Relaxed structures: PdCuSnBi

Superlattices of PdCuSnBi and PdCuInBi were built with (0001) interfaces. Each has n planes of Sn and then n of In, and n was varied. Each stands free: its atoms and lattice relaxed, so the two kinds of layer share one in-plane lattice. The two pure crystals are given unstrained, in the same structure.

PdCuSnBi (P3m1), relaxed in r2SCAN+rVV10 (VASP):
{"group": "P3m1", "cell": {"a": 4.207, "c": 5.343}, "sites": [["Bi", "1b", "1/3", "2/3", 0.2432], ["Cu", "1a", 0, 0, 0.9967], ["Pd", "1a", 0, 0, 0.5106], ["Sn", "1c", "2/3", "1/3", 0.7495]]}

PdCuSnBi (P3m1), relaxed in optB88-vdW (CP2K):
{"group": "P3m1", "cell": {"a": 4.34, "c": 5.475}, "sites": [["Bi", "1b", "1/3", "2/3", 0.2461], ["Cu", "1a", 0, 0, 0.9962], ["Pd", "1a", 0, 0, 0.5103], ["Sn", "1c", "2/3", "1/3", 0.7474]]}

Pd2Cu2InSnBi2 (P3m1), 1 + 1 superlattice, relaxed in PBEsol (VASP):
{"group": "P3m1", "cell": {"a": 4.193, "c": 10.621}, "sites": [["Bi", "1c", "2/3", "1/3", 0.124], ["Bi", "1c", "2/3", "1/3", 0.6206], ["Cu", "1a", 0, 0, 0.4985], ["Cu", "1a", 0, 0, 0.9983], ["In", "1b", "1/3", "2/3", 0.3754], ["Pd", "1a", 0, 0, 0.2543], ["Pd", "1a", 0, 0, 0.7544], ["Sn", "1b", "1/3", "2/3", 0.8745]]}

Pd2Cu2InSnBi2 (P3m1), 1 + 1 superlattice, relaxed in r2SCAN+rVV10 (VASP):
{"group": "P3m1", "cell": {"a": 4.197, "c": 10.693}, "sites": [["Bi", "1c", "2/3", "1/3", 0.1235], ["Bi", "1c", "2/3", "1/3", 0.6202], ["Cu", "1a", 0, 0, 0.4986], ["Cu", "1a", 0, 0, 0.9981], ["In", "1b", "1/3", "2/3", 0.3756], ["Pd", "1a", 0, 0, 0.2545], ["Pd", "1a", 0, 0, 0.7551], ["Sn", "1b", "1/3", "2/3", 0.8743]]}

Pd2Cu2InSnBi2 (P3m1), 1 + 1 superlattice, relaxed in optB88-vdW (CP2K):
{"group": "P3m1", "cell": {"a": 4.316, "c": 10.939}, "sites": [["Bi", "1c", "2/3", "1/3", 0.1248], ["Bi", "1c", "2/3", "1/3", 0.6203], ["Cu", "1a", 0, 0, 0.4976], ["Cu", "1a", 0, 0, 0.9984], ["In", "1b", "1/3", "2/3", 0.3743], ["Pd", "1a", 0, 0, 0.2566], ["Pd", "1a", 0, 0, 0.7544], ["Sn", "1b", "1/3", "2/3", 0.8736]]}

Pd2Cu2InSnBi2 (P3m1), 2 + 2 superlattice, relaxed in r2SCAN (VASP):
{"group": "P3m1", "cell": {"a": 4.215, "c": 21.505}, "sites": [["Bi", "1c", "2/3", "1/3", 0.0612], ["Bi", "1c", "2/3", "1/3", 0.3102], ["Bi", "1c", "2/3", "1/3", 0.5599], ["Bi", "1c", "2/3", "1/3", 0.8102], ["Cu", "1a", 0, 0, 0.2496], ["Cu", "1a", 0, 0, 0.499], ["Cu", "1a", 0, 0, 0.749], ["Cu", "1a", 0, 0, 0.9991], ["In", "1b", "1/3", "2/3", 0.1889], ["In", "1b", "1/3", "2/3", 0.4373], ["Pd", "1a", 0, 0, 0.1278], ["Pd", "1a", 0, 0, 0.3773], ["Pd", "1a", 0, 0, 0.6276], ["Pd", "1a", 0, 0, 0.8776], ["Sn", "1b", "1/3", "2/3", 0.6868], ["Sn", "1b", "1/3", "2/3", 0.9386]]}

Pd2Cu2InSnBi2 (P3m1), 2 + 2 superlattice, relaxed in PBEsol (VASP):
{"group": "P3m1", "cell": {"a": 4.193, "c": 21.254}, "sites": [["Bi", "1c", "2/3", "1/3", 0.0615], ["Bi", "1c", "2/3", "1/3", 0.3105], ["Bi", "1c", "2/3", "1/3", 0.5601], ["Bi", "1c", "2/3", "1/3", 0.8106], ["Cu", "1a", 0, 0, 0.2495], ["Cu", "1a", 0, 0, 0.4991], ["Cu", "1a", 0, 0, 0.7492], ["Cu", "1a", 0, 0, 0.9992], ["In", "1b", "1/3", "2/3", 0.1887], ["In", "1b", "1/3", "2/3", 0.4373], ["Pd", "1a", 0, 0, 0.1274], ["Pd", "1a", 0, 0, 0.377], ["Pd", "1a", 0, 0, 0.6273], ["Pd", "1a", 0, 0, 0.8773], ["Sn", "1b", "1/3", "2/3", 0.6868], ["Sn", "1b", "1/3", "2/3", 0.9384]]}

Pd2Cu2InSnBi2 (P3m1), 2 + 2 superlattice, relaxed in optB88-vdW (CP2K):
{"group": "P3m1", "cell": {"a": 4.315, "c": 21.894}, "sites": [["Bi", "1c", "2/3", "1/3", 0.0623], ["Bi", "1c", "2/3", "1/3", 0.3106], ["Bi", "1c", "2/3", "1/3", 0.5598], ["Bi", "1c", "2/3", "1/3", 0.8107], ["Cu", "1a", 0, 0, 0.2496], ["Cu", "1a", 0, 0, 0.4982], ["Cu", "1a", 0, 0, 0.7487], ["Cu", "1a", 0, 0, 0.9995], ["In", "1b", "1/3", "2/3", 0.1888], ["In", "1b", "1/3", "2/3", 0.4361], ["Pd", "1a", 0, 0, 0.129], ["Pd", "1a", 0, 0, 0.3775], ["Pd", "1a", 0, 0, 0.627], ["Pd", "1a", 0, 0, 0.8777], ["Sn", "1b", "1/3", "2/3", 0.6862], ["Sn", "1b", "1/3", "2/3", 0.9383]]}

PdCuInBi (P3m1), relaxed in PBEsol (VASP):
{"group": "P3m1", "cell": {"a": 4.176, "c": 5.325}, "sites": [["Bi", "1b", "1/3", "2/3", 0.2427], ["Cu", "1a", 0, 0, 0.997], ["In", "1c", "2/3", "1/3", 0.7518], ["Pd", "1a", 0, 0, 0.5085]]}

PdCuInBi (P3m1), relaxed in r2SCAN+rVV10 (VASP):
{"group": "P3m1", "cell": {"a": 4.179, "c": 5.369}, "sites": [["Bi", "1b", "1/3", "2/3", 0.2414], ["Cu", "1a", 0, 0, 0.9971], ["In", "1c", "2/3", "1/3", 0.7524], ["Pd", "1a", 0, 0, 0.5091]]}

PdCuInBi (P3m1), relaxed in optB88-vdW (CP2K):
{"group": "P3m1", "cell": {"a": 4.287, "c": 5.484}, "sites": [["Bi", "1b", "1/3", "2/3", 0.243], ["Cu", "1a", 0, 0, 0.9954], ["In", "1c", "2/3", "1/3", 0.7495], ["Pd", "1a", 0, 0, 0.5121]]}
